Relaxed structures: BiTaSe4

Biaxial strain was applied to BiTaSe4 in the (100) plane. Positive strain is tensile. Indices refer to the conventional cell of the ordered crystal (Cm). The atoms and the rest of the lattice relaxed, so that the only stress is the imposed one.

BiTaSe4 (Cm), -1% biaxial strain in the (100) plane, relaxed in PBE+D3(BJ) (GPAW):
{"group": "Cm", "cell": {"a": 12.539, "b": 3.584, "c": 6.711, "beta": 100.51}, "sites": [["Bi", "2a", 0.0105, 0, 0.6601], ["Se", "2a", 0.132, 0, 0.334], ["Se", "2a", 0.1426, 0.5, 0.9329], ["Se", "2a", 0.3597, 0, 0.8234], ["Se", "2a", 0.3633, 0.5, 0.2624], ["Ta", "2a", 0.4908, 0, 0.1536]]}

BiTaSe4 (Cm), +1% biaxial strain in the (100) plane, relaxed in PBE+D3(BJ) (GPAW):
{"group": "Cm", "cell": {"a": 12.346, "b": 3.656, "c": 6.847, "beta": 100.65}, "sites": [["Bi", "2a", 0.0104, 0, 0.6636], ["Se", "2a", 0.1318, 0, 0.3322], ["Se", "2a", 0.143, 0.5, 0.9309], ["Se", "2a", 0.3591, 0, 0.8266], ["Se", "2a", 0.3636, 0.5, 0.2604], ["Ta", "2a", 0.4911, 0, 0.1526]]}

BiTaSe4 (Cm), +2% biaxial strain in the (100) plane, relaxed in PBE+D3(BJ) (GPAW):
{"group": "Cm", "cell": {"a": 12.279, "b": 3.692, "c": 6.913, "beta": 100.74}, "sites": [["Bi", "2a", 0.0107, 0, 0.6657], ["Se", "2a", 0.1314, 0, 0.3309], ["Se", "2a", 0.143, 0.5, 0.9304], ["Se", "2a", 0.3592, 0, 0.828], ["Se", "2a", 0.3638, 0.5, 0.2593], ["Ta", "2a", 0.4909, 0, 0.152]]}

BiTaSe4 (Cm), +2% biaxial strain in the (100) plane, other dimensions held, relaxed in PBE+D3(BJ) (GPAW):
{"group": "Cm", "cell": {"a": 12.437, "b": 3.692, "c": 6.914, "beta": 100.77}, "sites": [["Bi", "2a", 0.0123, 0, 0.6662], ["Se", "2a", 0.1295, 0, 0.3297], ["Se", "2a", 0.1419, 0.5, 0.9318], ["Se", "2a", 0.361, 0, 0.8273], ["Se", "2a", 0.3647, 0.5, 0.2598], ["Ta", "2a", 0.4897, 0, 0.1516]]}
